Relaxed structures: Mg2ZnSb2

One point defect at a time was put into Mg2ZnSb2: Zn vacancy; Mg-on-Zn antisite. The perfect cell has 45 atoms. Its lattice was held, and the atoms relaxed.

A neutral Zn vacancy in Mg2ZnSb2 (P3m1), 45-atom cell, relaxed in r2SCAN:
{"group": "R3m", "cell": {"a": 13.307, "c": 21.757}, "sites": [["Mg", "9b", 0.103, 0.206, 0.217], ["Mg", "9b", 0.1088, 0.5544, 0.5556], ["Mg", "9b", 0.1091, 0.5546, 0.2245], ["Mg", "9b", 0.2174, 0.1087, 0.0123], ["Mg", "9b", 0.2207, 0.4413, 0.3438], ["Mg", "9b", 0.2218, 0.4436, 0.0138], ["Sb", "3a", 0, 0, 0.2819], ["Sb", "3a", 0, 0, 0.6062], ["Sb", "3a", 0, 0, 0.9357], ["Sb", "9b", 0.1029, 0.5514, 0.7553], ["Sb", "9b", 0.1085, 0.5542, 0.0956], ["Sb", "9b", 0.1092, 0.5546, 0.426], ["Sb", "18c", 0.0018, 0.3306, 0.2711], ["Zn", "3a", 0, 0, 0.4742], ["Zn", "3a", 0, 0, 0.8052], ["Zn", "18c", 0.0003, 0.3358, 0.808]]}

A neutral Zn vacancy in Mg2ZnSb2 (P3m1), 45-atom cell, relaxed in PBEsol:
{"group": "R3m", "cell": {"a": 13.233, "c": 21.591}, "sites": [["Mg", "9b", 0.101, 0.2021, 0.8829], ["Mg", "9b", 0.108, 0.554, 0.2215], ["Mg", "9b", 0.1086, 0.5543, 0.891], ["Mg", "9b", 0.2195, 0.1098, 0.6773], ["Mg", "9b", 0.2209, 0.4418, 0.6823], ["Mg", "9b", 0.2212, 0.4423, 0.0117], ["Sb", "3a", 0, 0, 0.2738], ["Sb", "3a", 0, 0, 0.6022], ["Sb", "3a", 0, 0, 0.9526], ["Sb", "9b", 0.1064, 0.5532, 0.4209], ["Sb", "9b", 0.1082, 0.5541, 0.0912], ["Sb", "9b", 0.1082, 0.5541, 0.7614], ["Sb", "18c", 0.0026, 0.3296, 0.9385], ["Zn", "3a", 0, 0, 0.1416], ["Zn", "3a", 0, 0, 0.4716], ["Zn", "18c", 0.0007, 0.3369, 0.4749]]}

A neutral Mg-on-Zn antisite in Mg2ZnSb2 (P3m1), 45-atom cell, relaxed in r2SCAN:
{"group": "R3m", "cell": {"a": 13.307, "c": 21.757}, "sites": [["Mg", "3a", 0, 0, 0.1313], ["Mg", "9b", 0.1071, 0.5536, 0.8885], ["Mg", "9b", 0.1106, 0.2213, 0.5557], ["Mg", "9b", 0.111, 0.2219, 0.8899], ["Mg", "9b", 0.2203, 0.1101, 0.344], ["Mg", "9b", 0.2215, 0.443, 0.6787], ["Mg", "9b", 0.2221, 0.1111, 0.6785], ["Sb", "3a", 0, 0, 0.2683], ["Sb", "3a", 0, 0, 0.6062], ["Sb", "3a", 0, 0, 0.9401], ["Sb", "9b", 0.0992, 0.5496, 0.7583], ["Sb", "9b", 0.1109, 0.5554, 0.0932], ["Sb", "9b", 0.1109, 0.2219, 0.7607], ["Sb", "18c", 0.0002, 0.3342, 0.2726], ["Zn", "3a", 0, 0, 0.4733], ["Zn", "3a", 0, 0, 0.8075], ["Zn", "18c", 0.0031, 0.3339, 0.4743]]}

A neutral Mg-on-Zn antisite in Mg2ZnSb2 (P3m1), 45-atom cell, relaxed in PBEsol:
{"group": "R3m", "cell": {"a": 13.233, "c": 21.591}, "sites": [["Mg", "3a", 0, 0, 0.7956], ["Mg", "9b", 0.1056, 0.5528, 0.5538], ["Mg", "9b", 0.1104, 0.2208, 0.2218], ["Mg", "9b", 0.1108, 0.2217, 0.5564], ["Mg", "9b", 0.2172, 0.1086, 0.0098], ["Mg", "9b", 0.2216, 0.4432, 0.3467], ["Mg", "9b", 0.2222, 0.1111, 0.346], ["Sb", "3a", 0, 0, 0.2744], ["Sb", "3a", 0, 0, 0.6085], ["Sb", "3a", 0, 0, 0.9335], ["Sb", "9b", 0.0963, 0.5481, 0.423], ["Sb", "9b", 0.1107, 0.2214, 0.4265], ["Sb", "9b", 0.1111, 0.5555, 0.7586], ["Sb", "18c", 0.0001, 0.3344, 0.9404], ["Zn", "3a", 0, 0, 0.141], ["Zn", "3a", 0, 0, 0.4757], ["Zn", "18c", 0.0036, 0.3342, 0.1418]]}
